Relaxed structures: Si3N4

In Si3N4, one N atom in 16 (site 4 of 4) was replaced by C, O or S. All runs used one cell of 28 atoms, in which the atoms and the lattice relaxed.

C substituting for N (site 4 of 4) in Si3N4 (P31c), 1 in 16, spin-polarized, relaxed in PBEsol (GPAW):
{"group": "P3", "cell": {"a": 7.831, "c": 5.654}, "sites": [["C", "1b", "1/3", "2/3", 0.3629], ["N", "1a", 0, 0, 0.0086], ["N", "1a", 0, 0, 0.5109], ["N", "1c", "2/3", "1/3", 0.866], ["N", "3d", 0.0439, 0.6558, 0.0313], ["N", "3d", 0.3185, 0.0009, 0.7634], ["N", "3d", 0.3187, 0.0057, 0.2598], ["N", "3d", 0.3936, 0.3416, 0.5332], ["Si", "3d", 0.072, 0.5641, 0.3045], ["Si", "3d", 0.0856, 0.253, 0.0112], ["Si", "3d", 0.2532, 0.0852, 0.5111], ["Si", "3d", 0.5132, 0.4296, 0.8054]]}

O substituting for N (site 4 of 4) in Si3N4 (P31c), 1 in 16, relaxed in PBEsol (GPAW):
{"group": "P3", "cell": {"a": 7.823, "c": 5.652}, "sites": [["N", "1a", 0, 0, 0.0101], ["N", "1a", 0, 0, 0.5104], ["N", "1c", "2/3", "1/3", 0.8588], ["N", "3d", 0.0068, 0.3208, 0.2671], ["N", "3d", 0.0463, 0.6553, 0.031], ["N", "3d", 0.3188, 0.003, 0.7649], ["N", "3d", 0.3867, 0.3453, 0.5338], ["O", "1b", "1/3", "2/3", 0.3536], ["Si", "3d", 0.0721, 0.5661, 0.301], ["Si", "3d", 0.0865, 0.2518, 0.011], ["Si", "3d", 0.2511, 0.0865, 0.5123], ["Si", "3d", 0.513, 0.4307, 0.804]]}

S substituting for N (site 4 of 4) in Si3N4 (P31c), 1 in 16, spin-polarized, relaxed in PBEsol (GPAW):
{"group": "P3", "cell": {"a": 7.871, "c": 5.689}, "sites": [["N", "1b", "1/3", "2/3", 0.4943], ["N", "1b", "1/3", "2/3", 0.9958], ["N", "1c", "2/3", "1/3", 0.1272], ["N", "3d", 0.0141, 0.3475, 0.2382], ["N", "3d", 0.0167, 0.3497, 0.7438], ["N", "3d", 0.2906, 0.2798, 0.9756], ["N", "3d", 0.402, 0.3333, 0.473], ["S", "1a", 0, 0, 0.5239], ["Si", "3d", 0.0813, 0.4941, 0.4909], ["Si", "3d", 0.1668, 0.4138, 0.9937], ["Si", "3d", 0.2799, 0.1726, 0.7028], ["Si", "3d", 0.4201, 0.2391, 0.199]]}
